Relaxed structures: Cu4SiCO6

In Cu4SiCO6 at 8 GPa, every Cu atom was replaced by Na, K or Ag. Each began in the structure of Cu4SiCO6, and the atoms and the lattice relaxed at 8 GPa within its symmetry.

Na4SiCO6 (C2), at 8 GPa, relaxed in PBE (GPAW):
{"group": "C2", "cell": {"a": 6.891, "b": 9.222, "c": 5.347, "beta": 122.37}, "sites": [["C", "2a", 0, 0.7127, 0], ["Na", "2a", 0, 0.4306, 0], ["Na", "2b", 0, 0.811, 0.5], ["Na", "4c", 0.2354, 0.0242, 0.3204], ["O", "2a", 0, 0.8521, 0], ["O", "2b", 0, 0.0448, 0.5], ["O", "4c", 0.0742, 0.6411, 0.857], ["O", "4c", 0.1347, 0.3013, 0.384], ["Si", "2b", 0, 0.2156, 0.5]]}

K4SiCO6 (C2), at 8 GPa, relaxed in PBE (GPAW):
{"group": "C2", "cell": {"a": 5.47, "b": 10.295, "c": 6.579, "beta": 107.45}, "sites": [["C", "2a", 0, 0.6731, 0], ["K", "2a", 0, 0.3296, 0], ["K", "2b", 0, 0.6633, 0.5], ["K", "4c", 0.0043, 0.0013, 0.2367], ["O", "2a", 0, 0.7997, 0], ["O", "2b", 0, 0.1747, 0.5], ["O", "4c", 0.1596, 0.6113, 0.9243], ["O", "4c", 0.1916, 0.4032, 0.4046], ["Si", "2b", 0, 0.3279, 0.5]]}
